Computed properties of SrCuAs (I41md)

SrCuAs was built from CaCuAs (I41md) by replacing Ca by Ba, then replacing Ba by Sr.

Method
Structure relaxed by PBEsol in the program VASP. Also run on that structure: r2SCAN+SOC (VASP). Relaxed separately: the machine-learned potential PET-OMat-S and r2SCAN (VASP).

Computing times, on virtual CPUs of a shared AMD EPYC server
Method | k-points | One run
PBEsol (VASP) | 8×8×8 | 2 min on 2 CPUs
r2SCAN (VASP) | 8×8×8 | 1.8 min on 16 CPUs
r2SCAN+SOC (VASP) | 8×8×8 | 11 min on 16 CPUs
TASK (VASP) | 8×8×8 | 36 min on 2 CPUs
HSE06 (VASP) | 8×8×8 | 38 min on 16 CPUs
PET-OMat-S | n/a | under 1 s on 1 CPU
One run is the wall time to compute the 6-atom cell from scratch, at fixed geometry with those k-points, plus any analysis of its bands, orbitals and charges, which differs between methods. HSE06 (VASP) takes its exact exchange from every second k-point along each axis.

The density of states is a broadened average over interpolated bands, and can be 20% or more from the value at the Fermi level itself.

Structure
Tetragonal, I41md (No. 109), with a = 4.239 Å, c = 14.534 Å
Sr 4a (0, 0, 0.7493)
Cu 4a (0, 0, 0.3337)
As 4a (0, 0, 0.1661)

Stability
At 0 K, local-orbital PBEsol in the program SIESTA finds no imaginary vibration at the zone centre.

Properties
Band gap (eV): PBEsol gives 0.00, r2SCAN+SOC gives 0.16, r2SCAN gives 0.21
Formation energy (eV/atom): PBEsol gives −0.764, PET-OMat-S gives −0.761, r2SCAN gives −0.899
Volume per atom (Å³): PBEsol gives 21.76, PET-OMat-S gives 22.77, r2SCAN gives 22.39
Bulk modulus (GPa): PBEsol gives 66, PET-OMat-S gives 55
Density of states at E_F (states/eV per atom): PBEsol gives 0.19
Shear modulus (GPa): PBEsol gives 40, PET-OMat-S gives 35
Debye temperature from elasticity (K): PBEsol gives 313, PET-OMat-S gives 293
Highest phonon at Γ (cm⁻¹): PET-OMat-S gives 192

It has no band gap in PBEsol. TASK in the program VASP disagrees on the band gap, giving 0.50 eV.

Experiment
A sample of this composition has been made, with a cell that fits P63/mmc (Mewis, 1978).